Relaxed structures: AgNi2VS4

In AgNi2VS4, every Ag atom was replaced by Cu or Au. Each began in the structure of AgNi2VS4, and the atoms and the lattice relaxed within its symmetry.

AgNi2VS4 (P-42m), spin-polarized, relaxed in r2SCAN (VASP):
{"group": "P-42m", "cell": {"a": 5.333, "c": 5.802}, "sites": [["Ag", "1a", 0, 0, 0], ["Ni", "2f", 0, 0.5, 0.5], ["S", "4n", 0.2476, 0.2476, 0.2971], ["V", "1c", 0, 0, 0.5]]}

CuNi2VS4 (P-42m), spin-polarized, relaxed in PBEsol (VASP):
{"group": "P-42m", "cell": {"a": 5.192, "c": 5.277}, "sites": [["Cu", "1a", 0, 0, 0], ["Ni", "2f", 0, 0.5, 0.5], ["S", "4n", 0.2465, 0.2465, 0.265], ["V", "1c", 0, 0, 0.5]]}

AuNi2VS4 (P-42m), spin-polarized, relaxed in PBEsol (VASP):
{"group": "P-42m", "cell": {"a": 5.26, "c": 5.584}, "sites": [["Au", "1a", 0, 0, 0], ["Ni", "2f", 0, 0.5, 0.5], ["S", "4n", 0.2516, 0.2516, 0.2901], ["V", "1c", 0, 0, 0.5]]}

AuNi2VS4 (P-42m), held on the lattice of AgNi2VS4, spin-polarized, relaxed in r2SCAN (VASP):
{"group": "P-42m", "cell": {"a": 5.332, "c": 5.802}, "sites": [["Au", "1a", 0, 0, 0], ["Ni", "2f", 0, 0.5, 0.5], ["S", "4n", 0.2469, 0.2469, 0.2944], ["V", "1c", 0, 0, 0.5]]}

AuNi2VS4 (P-42m), held on the lattice of AgNi2VS4, spin-polarized, relaxed in PBEsol (VASP):
{"group": "P-42m", "cell": {"a": 5.258, "c": 5.683}, "sites": [["Au", "1a", 0, 0, 0], ["Ni", "2f", 0, 0.5, 0.5], ["S", "4n", 0.2501, 0.2501, 0.2913], ["V", "1c", 0, 0, 0.5]]}
